Relaxed structures: WMoSi4

A uniaxial stress strained WMoSi4 along [110]. Positive strain is tensile. The atoms and the rest of the lattice relaxed, so that the only stress is the imposed one.

WMoSi4 (P4/mmm), -1% uniaxial strain along [110], relaxed in PBEsol (VASP):
{"group": "Cmmm", "cell": {"a": 4.477, "b": 4.527, "c": 7.835}, "sites": [["Mo", "2a", 0, 0, 0], ["Si", "4k", 0, 0, 0.3339], ["Si", "4l", 0, 0.5, 0.1646], ["W", "2c", 0, 0.5, 0.5]]}

WMoSi4 (P4/mmm), +1% uniaxial strain along [110], relaxed in PBEsol (VASP):
{"group": "Cmmm", "cell": {"a": 4.518, "b": 4.568, "c": 7.809}, "sites": [["Mo", "2a", 0, 0, 0], ["Si", "4k", 0, 0, 0.3341], ["Si", "4l", 0, 0.5, 0.1645], ["W", "2c", 0, 0.5, 0.5]]}

WMoSi4 (P4/mmm), +2% uniaxial strain along [110], relaxed in PBEsol (VASP):
{"group": "Cmmm", "cell": {"a": 4.513, "b": 4.613, "c": 7.798}, "sites": [["Mo", "2a", 0, 0, 0], ["Si", "4k", 0, 0, 0.3342], ["Si", "4l", 0, 0.5, 0.1644], ["W", "2c", 0, 0.5, 0.5]]}

WMoSi4 (P4/mmm), +2% uniaxial strain along [110], other dimensions held, relaxed in PBEsol (VASP):
{"group": "Cmmm", "cell": {"a": 4.522, "b": 4.613, "c": 7.822}, "sites": [["Mo", "2a", 0, 0, 0], ["Si", "4k", 0, 0, 0.3343], ["Si", "4l", 0, 0.5, 0.1643], ["W", "2c", 0, 0.5, 0.5]]}
